Relaxed structures: Bi3SbSe2Te4

Films of Bi3SbSe2Te4 with (010) faces were cut to different thicknesses. Each has the bulk's composition, and bare surfaces. Indices refer to the conventional cell of the ordered crystal (Cm). The in-plane lattice was held at the bulk's, and all atoms relaxed.

Bi3SbSe2Te4 (Cm), relaxed in PBEsol (VASP):
{"group": "Cm", "cell": {"a": 20.099, "b": 4.275, "c": 7.388, "beta": 98.22}, "sites": [["Bi", "2a", 0.0994, 0.5, 0.2102], ["Bi", "2a", 0.1062, 0, 0.702], ["Bi", "2a", 0.3996, 0.5, 0.2887], ["Sb", "2a", 0.3943, 0, 0.8], ["Se", "2a", 0.1789, 0, 0.3988], ["Se", "2a", 0.3227, 0, 0.0905], ["Te", "2a", 0.1921, 0.5, 0.9113], ["Te", "2a", 0.31, 0.5, 0.6], ["Te", "2a", 0.4969, 0, 0.5048], ["Te", "2a", 0.4999, 0.5, 0.9937]]}

The (010) surface of Bi3SbSe2Te4 (Cm), 4.3 Å film, relaxed in PBEsol (VASP):
20
Lattice="7.3891 -0.0076 0 -2.85 19.8891 0 0 0 15.1419" pbc="T T F"
Te -1.35 16.376 5.212
Bi 3.721 18.182 5.488
Te 3.631 0.084 5.639
Sb 0.708 2.014 6.007
Se 5.931 3.504 6.236
Se 2.446 16.325 6.887
Te 0.684 13.541 7.331
Bi 0.096 17.655 7.271
Te -1.388 9.849 7.379
Bi 3.096 11.827 7.393
Bi 4.521 1.882 7.749
Te 2.109 3.596 7.81
Te -2.813 19.793 7.763
Bi 1.521 7.71 7.871
Se 3.871 6.381 8.255
Se 4.506 13.448 8.906
Sb -0.717 11.958 9.134
Te 2.206 10.028 9.503
Bi 5.146 8.238 9.653
Te 0.075 6.432 9.93

The (010) surface of Bi3SbSe2Te4 (Cm), 6.4 Å film, relaxed in PBEsol (VASP):
30
Lattice="7.3891 -0.0076 0 -2.85 19.8891 0 0 0 17.2838" pbc="T T F"
Te 1.012 14.328 5.561
Te -1.504 15.54 5.637
Te -1.065 11.057 6.513
Bi 4.129 13.039 6.48
Bi 2.687 16.835 6.483
Te 0.552 18.864 6.456
Se 6.312 2.625 6.711
Se 3.375 7.22 6.679
Bi 1.034 8.362 7.14
Sb 1.16 1.544 7.214
Bi 4.852 1.296 8.642
Te 2.754 3.559 8.642
Te -0.59 6.317 8.642
Bi 4.721 8.526 8.642
Te 2.648 11.219 8.642
Sb 0.097 12.627 8.642
Se 5.031 14.362 8.642
Se 1.786 15.481 8.642
Bi -0.667 17.19 8.642
Te 4.101 18.655 8.642
Sb 1.16 1.544 10.07
Bi 1.034 8.362 10.143
Se 6.312 2.625 10.573
Se 3.375 7.22 10.605
Te -1.065 11.057 10.771
Bi 4.129 13.039 10.804
Bi 2.687 16.835 10.801
Te 0.552 18.864 10.828
Te -1.504 15.54 11.647
Te 1.012 14.328 11.723

The (010) surface of Bi3SbSe2Te4 (Cm), 8.6 Å film, relaxed in PBEsol (VASP):
40
Lattice="7.3891 -0.0076 0 -2.85 19.8891 0 0 0 19.4256" pbc="T T F"
Te -1.461 16.207 6.284
Te 3.725 0.026 6.386
Se 6.157 3.433 6.524
Te -1.421 9.97 6.506
Te 0.844 13.62 6.517
Se 3.567 6.481 6.572
Bi 3.521 17.931 6.648
Sb 0.993 2.096 6.707
Bi 1.226 7.846 6.727
Bi 3.284 11.936 6.73
Bi -0.138 17.801 8.286
Bi 4.806 1.97 8.355
Sb -0.473 11.988 8.387
Bi 4.815 7.955 8.451
Se 4.611 13.418 8.545
Se 2.31 16.389 8.493
Te 0.119 0.014 8.567
Te 2.315 3.711 8.591
Te 2.158 9.953 8.615
Te -0.108 6.189 8.694
Te -1.533 16.134 10.732
Te 3.583 0.009 10.811
Te 0.891 13.655 10.835
Se 6.036 3.473 10.88
Se 3.735 6.444 10.933
Te -1.306 9.958 10.858
Sb 0.952 2.043 11.039
Bi 3.39 17.9 10.974
Bi 1.287 7.857 11.14
Bi 3.381 11.915 11.07
Bi 4.709 1.992 12.695
Sb -0.432 12.04 12.719
Bi -0.199 17.79 12.699
Bi 4.946 7.987 12.778
Te 0.004 0.025 12.92
Te 2.269 3.675 12.909
Se 4.732 13.377 12.902
Se 2.142 16.426 12.854
Te 2.3 9.971 13.04
Te -0.036 6.262 13.141
